Relaxed structures: Sr5PtAg2

In Sr5PtAg2, one Pt atom in 4 was replaced by Co or Pd. All runs used one cell of 32 atoms, in which the atoms and the lattice relaxed.

Sr5PtAg2 (P-1), relaxed in r2SCAN:
{"group": "P-1", "cell": {"a": 7.573, "b": 8.42, "c": 9.946, "alpha": 82.94, "beta": 67.65, "gamma": 89.99}, "sites": [["Ag", "2i", 0.1083, 0.4286, 0.2005], ["Ag", "2i", 0.3088, 0.0713, 0.7998], ["Pt", "1b", 0, 0, 0.5], ["Pt", "1h", 0.5, 0.5, 0.5], ["Sr", "2i", 0.075, 0.7499, 0.0001], ["Sr", "2i", 0.1407, 0.3059, 0.5657], ["Sr", "2i", 0.2921, 0.0762, 0.1918], ["Sr", "2i", 0.2937, 0.8059, 0.5658], ["Sr", "2i", 0.484, 0.4237, 0.8082]]}

Sr5PtAg2 (P-1), relaxed in PBEsol:
{"group": "P-1", "cell": {"a": 7.427, "b": 8.335, "c": 9.745, "alpha": 82.95, "beta": 67.62, "gamma": 89.98}, "sites": [["Ag", "2i", 0.1067, 0.4269, 0.2015], ["Ag", "2i", 0.3082, 0.073, 0.7988], ["Pt", "1b", 0, 0, 0.5], ["Pt", "1h", 0.5, 0.5, 0.5], ["Sr", "2i", 0.0768, 0.7499, 0.0001], ["Sr", "2i", 0.1379, 0.3077, 0.5644], ["Sr", "2i", 0.2915, 0.0758, 0.1894], ["Sr", "2i", 0.2978, 0.8077, 0.5645], ["Sr", "2i", 0.4811, 0.4241, 0.8106]]}

Sr5PtAg2 (P-1), relaxed in r2SCAN+rVV10:
{"group": "P-1", "cell": {"a": 7.511, "b": 8.384, "c": 9.849, "alpha": 82.84, "beta": 67.61, "gamma": 89.99}, "sites": [["Ag", "2i", 0.1071, 0.4276, 0.2018], ["Ag", "2i", 0.3088, 0.0724, 0.7985], ["Pt", "1b", 0, 0, 0.5], ["Pt", "1h", 0.5, 0.5, 0.5], ["Sr", "2i", 0.0763, 0.7499, 0.0001], ["Sr", "2i", 0.1391, 0.3069, 0.5648], ["Sr", "2i", 0.2927, 0.076, 0.1901], ["Sr", "2i", 0.2962, 0.8069, 0.5649], ["Sr", "2i", 0.483, 0.4239, 0.8099]]}

Co substituting for Pt in Sr5PtAg2 (P-1), 1 in 4, relaxed in r2SCAN:
32
Lattice="9.1696 -3.7884 0.0002 -1.1183 7.5413 8.3252 -1.0967 -7.5596 8.3442" pbc="T T T"
Sr 4.978 -3.19 1.613
Sr -0.25 0.575 2.076
Sr 3.674 0.584 2.524
Sr 1.288 -2.933 3.526
Ag 6.852 -5.355 3.562
Pt 4.031 -1.899 4.167
Sr 6.774 -0.865 4.809
Ag 1.211 1.557 4.773
Sr 4.389 -4.382 5.811
Sr 8.312 -4.373 6.259
Sr 3.084 -0.608 6.722
Ag 6.323 -9.783 7.746
Sr 0.779 -4.639 7.717
Ag 6.275 -2.238 7.747
Sr 0.722 2.915 7.704
Co 3.483 -5.679 8.34
Pt 3.472 1.872 8.33
Ag 0.642 -1.574 8.933
Ag 0.669 5.982 8.913
Sr 6.187 -6.718 8.962
Sr 6.221 0.829 8.956
Sr 3.845 -3.253 9.935
Sr 7.766 -3.234 10.427
Sr 2.538 0.559 10.883
Ag 5.714 -5.38 11.896
Sr 0.184 -2.952 11.865
Pt 2.924 -1.908 12.502
Sr 5.663 -0.864 13.139
Ag 0.133 1.564 13.108
Sr 3.309 -4.374 14.121
Sr -1.919 -0.582 14.577
Sr 2.002 -0.563 15.069

Co substituting for Pt in Sr5PtAg2 (P-1), 1 in 4, relaxed in PBEsol:
32
Lattice="8.9837 -3.6937 -0.0083 -1.0938 7.3759 8.2434 -1.0941 -7.3995 8.2646" pbc="T T T"
Sr 4.862 -3.087 1.577
Sr -0.255 0.583 2.054
Sr 3.608 0.606 2.502
Ag 6.699 -5.214 3.512
Sr 1.236 -2.849 3.492
Pt 3.945 -1.853 4.123
Ag 1.191 1.509 4.733
Sr 6.654 -0.856 4.753
Sr 4.282 -4.312 5.744
Sr 8.145 -4.288 6.192
Sr 3.028 -0.619 6.669
Ag 6.157 -9.574 7.648
Sr 0.684 2.84 7.626
Sr 0.741 -4.56 7.651
Ag 6.132 -2.198 7.65
Pt 3.398 1.835 8.245
Co 3.398 -5.553 8.255
Ag 0.664 5.869 8.839
Sr 6.055 -6.545 8.859
Ag 0.639 -1.531 8.862
Sr 6.112 0.83 8.863
Sr 3.747 -3.159 9.818
Sr 7.604 -3.134 10.316
Sr 2.49 0.577 10.789
Sr 0.141 -2.874 11.75
Ag 5.586 -5.247 11.761
Pt 2.851 -1.865 12.377
Sr 5.561 -0.855 13.004
Ag 0.116 1.518 12.993
Sr 3.211 -4.307 13.965
Sr -1.902 -0.595 14.438
Sr 1.955 -0.57 14.936

Co substituting for Pt in Sr5PtAg2 (P-1), 1 in 4, relaxed in r2SCAN+rVV10:
32
Lattice="9.0762 -3.7541 -0.0106 -1.1147 7.478 8.2915 -1.0982 -7.4981 8.3115" pbc="T T T"
Sr 4.919 -3.146 1.592
Sr -0.25 0.581 2.067
Sr 3.64 0.595 2.516
Ag 6.767 -5.302 3.532
Sr 1.255 -2.907 3.51
Pt 3.985 -1.882 4.145
Sr 6.714 -0.858 4.781
Ag 1.202 1.538 4.759
Sr 4.329 -4.36 5.775
Sr 8.22 -4.346 6.223
Sr 3.051 -0.618 6.699
Ag 6.237 -9.705 7.698
Sr 0.746 -4.605 7.688
Ag 6.191 -2.225 7.699
Sr 0.692 2.889 7.672
Co 3.436 -5.631 8.301
Pt 3.427 1.857 8.291
Sr 6.126 -6.657 8.915
Ag 0.635 -1.557 8.904
Sr 6.163 0.825 8.91
Ag 0.664 5.939 8.883
Sr 3.786 -3.212 9.882
Sr 7.673 -3.195 10.374
Sr 2.506 0.57 10.843
Ag 5.636 -5.33 11.833
Sr 0.15 -2.926 11.817
Pt 2.878 -1.892 12.447
Sr 5.606 -0.858 13.077
Ag 0.121 1.546 13.061
Sr 3.251 -4.354 14.051
Sr -1.917 -0.589 14.52
Sr 1.971 -0.573 15.012

Pd substituting for Pt in Sr5PtAg2 (P-1), 1 in 4, relaxed in r2SCAN:
32
Lattice="9.2122 -3.8179 -0.0058 -1.1377 7.5794 8.3485 -1.0922 -7.5817 8.3564" pbc="T T T"
Sr 5.005 -3.221 1.615
Sr -0.271 0.569 2.09
Sr 3.65 0.562 2.582
Sr 1.298 -2.949 3.533
Ag 6.894 -5.396 3.568
Pt 4.049 -1.91 4.173
Sr 6.799 -0.87 4.814
Ag 1.203 1.577 4.779
Sr 4.447 -4.381 5.764
Sr 8.369 -4.388 6.256
Sr 3.092 -0.598 6.731
Sr 0.716 -4.632 7.702
Sr 0.731 2.939 7.718
Ag 6.375 -9.807 7.756
Ag 6.314 -2.244 7.756
Pt 3.48 1.88 8.348
Pd 3.503 -5.7 8.352
Ag 0.63 -1.594 8.947
Ag 0.645 6.004 8.939
Sr 6.289 -6.769 9.001
Sr 6.229 0.822 8.978
Sr 3.884 -3.208 9.982
Sr -1.393 0.568 10.451
Sr 2.541 0.564 10.9
Ag 5.751 -5.395 11.917
Sr 0.189 -2.956 11.894
Pt 2.934 -1.911 12.526
Ag 0.116 1.574 13.135
Sr 5.678 -0.865 13.158
Sr 3.327 -4.386 14.151
Sr 7.26 -4.39 14.601
Sr 1.983 -0.614 15.07

Pd substituting for Pt in Sr5PtAg2 (P-1), 1 in 4, relaxed in PBEsol:
32
Lattice="9.0234 -3.7346 -0.0143 -1.1176 7.4251 8.2716 -1.082 -7.4271 8.278" pbc="T T T"
Sr 4.891 -3.124 1.581
Sr -0.27 0.574 2.069
Sr 3.583 0.582 2.568
Ag 6.744 -5.272 3.514
Sr 1.245 -2.875 3.499
Pt 3.962 -1.868 4.13
Ag 1.18 1.536 4.747
Sr 6.678 -0.861 4.761
Sr 4.341 -4.317 5.692
Sr 8.193 -4.31 6.191
Sr 3.033 -0.611 6.68
Sr 0.675 -4.55 7.632
Sr 0.689 2.87 7.646
Ag 6.218 -9.612 7.66
Ag 6.169 -2.207 7.661
Pd 3.421 -5.581 8.269
Pt 3.403 1.845 8.266
Sr 6.166 -6.613 8.907
Ag 0.623 -1.551 8.878
Sr 6.117 0.819 8.886
Ag 0.637 5.896 8.871
Sr 3.784 -3.113 9.87
Sr -1.373 0.573 10.35
Sr 2.49 0.584 10.811
Ag 5.619 -5.271 11.784
Sr 0.149 -2.881 11.783
Pt 2.862 -1.869 12.405
Sr 5.575 -0.857 13.027
Ag 0.105 1.533 13.026
Sr 3.234 -4.322 13.999
Sr 7.097 -4.31 14.46
Sr 1.94 -0.624 14.94

Pd substituting for Pt in Sr5PtAg2 (P-1), 1 in 4, relaxed in r2SCAN+rVV10:
32
Lattice="9.1205 -3.7877 -0.0195 -1.1393 7.5183 8.3161 -1.0926 -7.5189 8.3226" pbc="T T T"
Sr 4.947 -3.179 1.594
Sr -0.272 0.575 2.082
Sr 3.616 0.574 2.573
Ag 6.812 -5.348 3.533
Sr 1.265 -2.923 3.517
Pt 4.002 -1.894 4.15
Sr 6.74 -0.865 4.783
Ag 1.193 1.56 4.766
Sr 4.388 -4.362 5.726
Sr 8.276 -4.363 6.218
Sr 3.058 -0.609 6.706
Ag 6.288 -9.732 7.704
Sr 0.687 -4.594 7.67
Ag 6.231 -2.231 7.705
Sr 0.697 2.914 7.686
Pd 3.456 -5.653 8.311
Pt 3.433 1.865 8.308
Ag 0.624 -1.575 8.918
Sr 6.169 0.816 8.93
Ag 0.635 5.961 8.911
Sr 6.225 -6.713 8.952
Sr 3.823 -3.166 9.926
Sr -1.395 0.574 10.408
Sr 2.506 0.576 10.86
Ag 5.669 -5.347 11.85
Sr 0.154 -2.929 11.846
Pt 2.886 -1.894 12.469
Sr 5.619 -0.86 13.093
Ag 0.104 1.558 13.089
Sr 3.267 -4.365 14.079
Sr 7.167 -4.363 14.53
Sr 1.949 -0.623 15.013
